Relaxed structures: Ag2HgSnS3Se

In Ag2HgSnS3Se, every Hg atom was replaced by Mg or Zn. Each began in the structure of Ag2HgSnS3Se, and the atoms and the lattice relaxed within its symmetry.

Ag2HgSnS3Se (Cm), relaxed in vdW-DF3-opt1 (Quantum ESPRESSO):
{"group": "Cm", "cell": {"a": 8.288, "b": 8.139, "c": 7.206, "beta": 124.71}, "sites": [["Ag", "4b", 0.4916, 0.2711, 0.9986], ["Hg", "2a", 0.0182, 0.5, 0.5148], ["S", "2a", 0.1357, 0, 0.2766], ["S", "4b", 0.1287, 0.2393, 0.7655], ["Se", "2a", 0.1376, 0.5, 0.244], ["Sn", "2a", 0.0141, 0, 0.515]]}

Ag2HgSnS3Se (Cm), relaxed in LAK (VASP):
{"group": "Cm", "cell": {"a": 8.437, "b": 8.335, "c": 7.453, "beta": 124.19}, "sites": [["Ag", "4b", 0.4967, 0.2684, 0.0006], ["Hg", "2a", 0.0103, 0.5, 0.5099], ["S", "2a", 0.1303, 0, 0.284], ["S", "4b", 0.1256, 0.2346, 0.7535], ["Se", "2a", 0.1467, 0.5, 0.2587], ["Sn", "2a", 0.0144, 0, 0.5178]]}

Ag2HgSnS3Se (Cm), relaxed in r2SCAN0 (VASP):
{"group": "Cm", "cell": {"a": 8.232, "b": 8.128, "c": 7.288, "beta": 123.99}, "sites": [["Ag", "4b", 0.4969, 0.2681, 0.0005], ["Hg", "2a", 0.0112, 0.5, 0.515], ["S", "2a", 0.1329, 0, 0.2818], ["S", "4b", 0.1259, 0.2367, 0.7537], ["Se", "2a", 0.1439, 0.5, 0.2585], ["Sn", "2a", 0.0126, 0, 0.5149]]}

Ag2HgSnS3Se (Cm), relaxed in LDA (CP2K):
{"group": "Cm", "cell": {"a": 8.173, "b": 8.047, "c": 7.114, "beta": 124.79}, "sites": [["Ag", "4b", 0.4965, 0.2675, 0.999], ["Hg", "2a", 0.0114, 0.5, 0.5159], ["S", "2a", 0.1306, 0, 0.2721], ["S", "4b", 0.1316, 0.2393, 0.7653], ["Se", "2a", 0.1354, 0.5, 0.2474], ["Sn", "2a", 0.0123, 0, 0.5144]]}

Ag2MgSnS3Se (Cm), relaxed in PBEsol (our DFT code):
{"group": "Cm", "cell": {"a": 8.146, "b": 8.041, "c": 7.144, "beta": 124.72}, "sites": [["Ag", "4b", 0.0006, 0.2324, 0.9986], ["Mg", "2a", 0.0075, 0.5, 0.5225], ["S", "2a", 0.139, 0, 0.278], ["S", "4b", 0.1298, 0.2444, 0.7565], ["Se", "2a", 0.1299, 0.5, 0.2564], ["Sn", "2a", 0.0092, 0, 0.5114]]}

Ag2MgSnS3Se (Cm), relaxed in vdW-DF3-opt1 (Quantum ESPRESSO):
{"group": "Cm", "cell": {"a": 8.137, "b": 8.022, "c": 7.191, "beta": 124.44}, "sites": [["Ag", "4b", 0.0021, 0.2313, 0.0011], ["Mg", "2a", 0.4855, 0.5, 0.4777], ["S", "2a", 0.3605, 0.5, 0.7187], ["S", "4b", 0.3743, 0.2458, 0.2456], ["Se", "2a", 0.3714, 0, 0.7426], ["Sn", "2a", 0.4975, 0, 0.489]]}

Ag2MgSnS3Se (Cm), relaxed in r2SCAN0 (VASP):
{"group": "Cm", "cell": {"a": 8.106, "b": 8.005, "c": 7.264, "beta": 123.77}, "sites": [["Ag", "4b", 0.0016, 0.2334, 0.0007], ["Mg", "2a", 0.0058, 0.5, 0.5201], ["S", "2a", 0.142, 0, 0.2874], ["S", "4b", 0.124, 0.2436, 0.7449], ["Se", "2a", 0.1375, 0.5, 0.2679], ["Sn", "2a", 0.0098, 0, 0.512]]}

Ag2MgSnS3Se (Cm), relaxed in HSE06 (our DFT code):
{"group": "Cm", "cell": {"a": 8.162, "b": 8.06, "c": 7.301, "beta": 123.95}, "sites": [["Ag", "4b", 0.0024, 0.2347, 0.0006], ["Mg", "2a", 0.005, 0.5, 0.5207], ["S", "2a", 0.1406, 0, 0.286], ["S", "4b", 0.1248, 0.2434, 0.7458], ["Se", "2a", 0.1365, 0.5, 0.2673], ["Sn", "2a", 0.0096, 0, 0.5118]]}

Ag2MgSnS3Se (Cm), relaxed in LDA (CP2K):
{"group": "Cm", "cell": {"a": 8.1, "b": 8.003, "c": 7.072, "beta": 124.85}, "sites": [["Ag", "4b", 0.0007, 0.2331, 0.999], ["Mg", "2a", 0.0071, 0.5, 0.5211], ["S", "2a", 0.1357, 0, 0.2763], ["S", "4b", 0.1307, 0.2425, 0.7584], ["Se", "2a", 0.1311, 0.5, 0.2543], ["Sn", "2a", 0.0095, 0, 0.5121]]}

Ag2ZnSnS3Se (Cm), relaxed in r2SCAN (our DFT code):
{"group": "Cm", "cell": {"a": 7.914, "b": 7.78, "c": 7.313, "beta": 122.69}, "sites": [["Ag", "4b", 0.0029, 0.2285, 0.9998], ["S", "2a", 0.3609, 0.5, 0.7073], ["S", "4b", 0.3802, 0.2544, 0.2573], ["Se", "2a", 0.3572, 0, 0.7307], ["Sn", "2a", 0.4964, 0, 0.4883], ["Zn", "2a", 0.4868, 0.5, 0.4809]]}

Ag2ZnSnS3Se (Cm), relaxed in PBEsol (our DFT code):
{"group": "Cm", "cell": {"a": 7.911, "b": 7.76, "c": 7.183, "beta": 123.39}, "sites": [["Ag", "4b", 0.0031, 0.2303, 0.0008], ["S", "2a", 0.3663, 0.5, 0.714], ["S", "4b", 0.3769, 0.2562, 0.2506], ["Se", "2a", 0.3582, 0, 0.7359], ["Sn", "2a", 0.497, 0, 0.4884], ["Zn", "2a", 0.4862, 0.5, 0.4804]]}

Ag2ZnSnS3Se (Cm), relaxed in vdW-DF3-opt1 (Quantum ESPRESSO):
{"group": "Cm", "cell": {"a": 7.912, "b": 7.755, "c": 7.233, "beta": 123.12}, "sites": [["Ag", "4b", 0.0031, 0.2293, 0.0005], ["S", "2a", 0.3656, 0.5, 0.7119], ["S", "4b", 0.3774, 0.2564, 0.2517], ["Se", "2a", 0.3576, 0, 0.7359], ["Sn", "2a", 0.4967, 0, 0.4888], ["Zn", "2a", 0.4867, 0.5, 0.4804]]}

Ag2ZnSnS3Se (Cm), relaxed in LAK (VASP):
{"group": "Cm", "cell": {"a": 8.02, "b": 7.879, "c": 7.488, "beta": 122.35}, "sites": [["Ag", "4b", 0.0019, 0.2302, 0.9996], ["S", "2a", 0.3567, 0.5, 0.7019], ["S", "4b", 0.383, 0.2523, 0.2634], ["Se", "2a", 0.3565, 0, 0.7245], ["Sn", "2a", 0.4975, 0, 0.4882], ["Zn", "2a", 0.487, 0.5, 0.4809]]}

Ag2ZnSnS3Se (Cm), relaxed in r2SCAN0 (VASP):
{"group": "Cm", "cell": {"a": 7.884, "b": 7.765, "c": 7.312, "beta": 122.61}, "sites": [["Ag", "4b", 0.0031, 0.2319, 0.0013], ["S", "2a", 0.1519, 0, 0.2932], ["S", "4b", 0.1212, 0.2526, 0.7396], ["Se", "2a", 0.1313, 0.5, 0.2735], ["Sn", "2a", 0.0096, 0, 0.5124], ["Zn", "2a", 0.0047, 0.5, 0.5178]]}

Ag2ZnSnS3Se (Cm), relaxed in HSE06 (our DFT code):
{"group": "Cm", "cell": {"a": 7.956, "b": 7.835, "c": 7.334, "beta": 122.82}, "sites": [["Ag", "4b", 0.0022, 0.2335, 0.999], ["S", "2a", 0.3593, 0.5, 0.7084], ["S", "4b", 0.3813, 0.2521, 0.2593], ["Se", "2a", 0.3578, 0, 0.7271], ["Sn", "2a", 0.4976, 0, 0.4881], ["Zn", "2a", 0.4858, 0.5, 0.4813]]}

Ag2ZnSnS3Se (Cm), relaxed in LDA (CP2K):
{"group": "Cm", "cell": {"a": 7.839, "b": 7.685, "c": 7.119, "beta": 123.41}, "sites": [["Ag", "4b", 0.0025, 0.2304, 0.0007], ["S", "2a", 0.366, 0.5, 0.7133], ["S", "4b", 0.3766, 0.2561, 0.2505], ["Se", "2a", 0.3595, 0, 0.7366], ["Sn", "2a", 0.4971, 0, 0.4883], ["Zn", "2a", 0.487, 0.5, 0.4808]]}
